Crystal record: Rb2AuCl (R3m)

Rb2AuCl was derived from Rb2AuI (R3m) by replacing I by Cl.

Method
VASP relaxed the cell in HSE06, with PBE PAW potentials (Cl, Rb_sv, Au), a 450 eV cutoff, Gaussian smearing of 0.02 eV, 25% exact exchange screened at 0.2 1/Å, and energies, forces and stresses corrected to twice the k-points along each axis by r2SCAN's change. That geometry also served for mTASK (VASP). A copy was also relaxed with r2SCAN (VASP) and the machine-learned potential PET-OMat-S.

Computing times, on virtual CPUs of a shared Intel Xeon server
Method | k-points | One run
HSE06 (VASP) | 4×4×4 | 4.7 min on 4 CPUs
r2SCAN (VASP) | 7×7×7 | 2.1 min on 1 CPU
mTASK (VASP) | 7×7×7 | 1.9 min on 1 CPU
sX-LDA (VASP) | 4×4×4 | 16 min on 2 CPUs
PET-OMat-S | n/a | under 1 s on 1 CPU
One run is the wall time to compute the 4-atom cell from scratch, at fixed geometry with those k-points, plus any analysis of its bands, orbitals and charges, which differs between methods. Semilocal runs correct the energies, forces and stresses of HSE06 (VASP) for a coarse k-mesh, and a single run's time leaves them out.

mTASK is a more strongly nonlocal form of the meta-GGA TASK, made for the gaps of low-dimensional materials. The HSE06 k-mesh is coarse, which can put its gap about 0.05 eV off.

Structure
The crystal is trigonal, R3m (No. 160, hexagonal axes), with a = 4.713 Å, c = 25.402 Å. Its sites are Rb 3a (0, 0, 0.0085), 3a (0, 0, 0.1661); Cl 3a (0, 0, 0.7544); Au 3a (0, 0, 0.5868).

Properties
Band gap (eV): HSE06 gives 3.01, r2SCAN gives 2.91, mTASK gives 5.22
Formation energy (eV/atom): HSE06 gives −1.093, r2SCAN gives −1.209, PET-OMat-S gives −1.149
Volume per atom (Å³): HSE06 gives 40.72, r2SCAN gives 38.80, PET-OMat-S gives 41.02
Bulk modulus (GPa): PET-OMat-S gives 11
Harmonic-mean electron mass (m_e): r2SCAN gives 0.447
Harmonic-mean hole mass (m_e): r2SCAN gives 2.62
Shear modulus (GPa): PET-OMat-S gives 5
Debye temperature from elasticity (K): PET-OMat-S gives 105
Highest TO phonon at Γ (cm⁻¹): r2SCAN gives 124, PET-OMat-S gives 107

In HSE06 the gap is indirect; the conduction edge is mainly Au p and Rb s.

Stability
At 0 K, PBEsol in the program VASP finds no imaginary vibration at the zone centre.